V2Cr2W2Si5 (Ibam)

The starting structure is that of Cr4Hf2Si5 (Ibam), with Hf replaced by V, and the Cr on one of its sites replaced by W.

VASP relaxed the atoms and the lattice in PBE, with PBE PAW potentials (Si, V_pv, Cr_pv, W_sv), a 520 eV cutoff, Gaussian smearing of 0.1 eV and 6×6×6 k-points along the computed cell's own vectors. The spins are collinear and spin–orbit coupling is left out, so no moment has an orbital part. An atom's moment is the part within a sphere round it, so the atoms' moments needn't add up to the cell's. In a test, such moments on V to Ni lay typically 0.2 to 0.4 μB from measured ordered moments. In a test, a search of spin orders like the one below ended with antiparallel spins for three in four known antiferromagnets, and with parallel ones for seven in eight ferromagnets.

Computing times, on virtual CPUs of a shared Intel Xeon server
Method | k-points | Work | Runs | Total CPU time
PBE (VASP) | 6×6×6 | 1 cell of 22 atoms, relaxed | 4 | 7.4 h
A total includes any relaxation, mostly from another method's geometry, and further runs for band edges, spin states, other properties or references, whose cells and meshes can differ.

The PBE formation energy is against the pure elements, each relaxed by the same method, and has no fitted corrections. In a test on known compounds, such values lay typically 0.05 eV per atom from measured enthalpies, and over 0.18 in one case of ten. It doesn't show whether the crystal is stable against other compounds.

The crystal is orthorhombic, Ibam (No. 72), with a = 7.634 Å, b = 15.946 Å, c = 4.790 Å. These and the sites are of the conventional cell, and the computed one has 22 atoms.

Element | Site | Position | Spin moment in PBE (μB)
Si | 8j | 0.2056, 0.2827, 0 | −0.01
Si | 4b | 0, 1/2, 1/4 | −0.01
Si | 8j | 0.0875, 0.0686, 0 | 0.00
V | 8j | 0.3889, 0.1456, 0 | 0.55
Cr | 8g | 0, 0.1934, 1/4 | 0.20
W | 8j | 0.2537, 0.4345, 0 | 0.01

Property | Method and value
Net spin moment of the 22-atom cell | PBE gives 3.28 μB
Formation energy | PBE gives −0.326 eV/atom
Volume | PBE gives 13.25 Å³ per atom

In PBE the state given has parallel spins, and no gap or one of under 0.1 eV. Its spins started with sizes of 2.5 μB on V and 3 μB on Cr. The crystal was first relaxed from a start with parallel spins, and two other patterns of signs were then tried at that geometry. The first state is the one given. The nearest other had antiparallel spins that cancel, and lay 5 meV per atom of V above it. So small a difference leaves the true order open. The relaxation kept the symmetry of the atoms and their starting spins. Any distortions of under 0.02 Å were then averaged out.